Relaxed structures: Sr3P2

Films of Sr3P2 with (10-10) faces were cut to different thicknesses. Each has the bulk's composition, and bare surfaces. The in-plane lattice was held at the bulk's, and all atoms relaxed.

Sr3P2 (P-3m1), relaxed in r2SCAN (doubtful: it relaxed to a cell whose proportions differ from the given one's by over 8%):
{"group": "P-3m1", "cell": {"a": 4.996, "c": 7.304}, "sites": [["P", "2d", "1/3", "2/3", 0.772], ["Sr", "1a", 0, 0, 0], ["Sr", "2d", "1/3", "2/3", 0.3349]]}

The (10-10) surface of Sr3P2 (P-3m1), 4.4 Å film, relaxed in PBEsol:
5
Lattice="5.0843 0 0 0 6.5775 0 0 0 15.934" pbc="T T F"
Sr 0 2.444 6.31
P 0 5.298 6.953
Sr 2.542 0 7.967
P 0 1.28 8.981
Sr 0 4.133 9.624

The (10-10) surface of Sr3P2 (P-3m1), 8.8 Å film, relaxed in PBEsol:
10
Lattice="5.0843 0 0 0 6.5775 0 0 0 20.3349" pbc="T T F"
Sr 0 2.286 6.539
P 0 5.182 6.67
Sr 2.542 6.082 7.844
P 0 1.425 9.312
Sr 0 4.619 9.674
Sr 2.542 1.959 10.661
P 2.542 5.153 11.023
Sr 0 0.496 12.491
P 2.542 1.395 13.665
Sr 2.542 4.291 13.795

The (10-10) surface of Sr3P2 (P-3m1), 8.8 Å film, relaxed in r2SCAN:
10
Lattice="4.9984 0 0 0 7.294 0 0 0 20.3349" pbc="T T F"
Sr 0 2.845 6.536
P 0 5.639 6.839
Sr 2.499 6.874 7.953
P 0 1.675 9.211
Sr 0 4.911 9.729
Sr 2.499 2.383 10.605
P 2.499 5.619 11.124
Sr 0 0.42 12.382
P 2.499 1.655 13.496
Sr 2.499 4.449 13.799

The (10-10) surface of Sr3P2 (P-3m1), 13.2 Å film, relaxed in PBEsol:
15
Lattice="5.0843 0 0 0 6.5775 0 0 0 24.7359" pbc="T T F"
Sr 0 2.26 6.534
P 0 5.187 6.646
Sr 2.542 6.137 7.882
P 0 1.416 9.355
Sr 0 4.516 9.564
Sr 2.542 1.996 10.799
P 2.542 5.148 10.974
Sr 0 0 12.368
P 2.542 1.429 13.762
Sr 2.542 4.582 13.936
Sr 0 2.061 15.172
P 0 5.161 15.381
Sr 2.542 0.441 16.854
P 0 1.391 18.089
Sr 0 4.317 18.202

The (10-10) surface of Sr3P2 (P-3m1), 13.2 Å film, relaxed in r2SCAN:
15
Lattice="4.9984 0 0 0 7.294 0 0 0 24.7359" pbc="T T F"
Sr 0 2.829 6.568
P 0 5.646 6.821
Sr 2.499 6.901 8.005
P 0 1.697 9.31
Sr 0 4.832 9.652
Sr 2.499 2.378 10.801
P 2.499 5.644 11.039
Sr 0 0 12.368
P 2.499 1.65 13.697
Sr 2.499 4.916 13.935
Sr 0 2.462 15.084
P 0 5.597 15.426
Sr 2.499 0.393 16.731
P 0 1.648 17.915
Sr 0 4.465 18.167

The (10-10) surface of Sr3P2 (P-3m1), 17.6 Å film, relaxed in PBEsol:
20
Lattice="5.0843 0 0 0 6.5775 0 0 0 29.1368" pbc="T T F"
Sr 0 2.27 6.535
P 0 5.184 6.632
Sr 2.542 6.116 7.847
P 0 1.429 9.344
Sr 0 4.543 9.579
Sr 2.542 1.942 10.771
P 2.542 5.163 10.945
Sr 0 0.054 12.461
P 2.542 1.417 13.82
Sr 2.542 4.456 13.797
Sr 0 2.122 15.34
P 0 5.161 15.317
Sr 2.542 6.524 16.675
P 0 1.415 18.192
Sr 0 4.636 18.366
Sr 2.542 2.034 19.558
P 2.542 5.149 19.793
Sr 0 0.462 21.29
P 2.542 1.393 22.504
Sr 2.542 4.307 22.602

The (10-10) surface of Sr3P2 (P-3m1), 17.6 Å film, relaxed in r2SCAN:
20
Lattice="4.9984 0 0 0 7.294 0 0 0 29.1368" pbc="T T F"
Sr 0 2.854 6.586
P 0 5.665 6.831
Sr 2.499 6.905 7.986
P 0 1.731 9.322
Sr 0 4.865 9.687
Sr 2.499 2.272 10.821
P 2.499 5.715 11.04
Sr 0 0.014 12.524
P 2.499 1.677 13.824
Sr 2.499 4.787 13.823
Sr 0 2.507 15.314
P 0 5.617 15.313
Sr 2.499 7.28 16.613
P 0 1.579 18.096
Sr 0 5.022 18.315
Sr 2.499 2.429 19.45
P 2.499 5.563 19.815
Sr 0 0.389 21.151
P 2.499 1.629 22.305
Sr 2.499 4.44 22.55
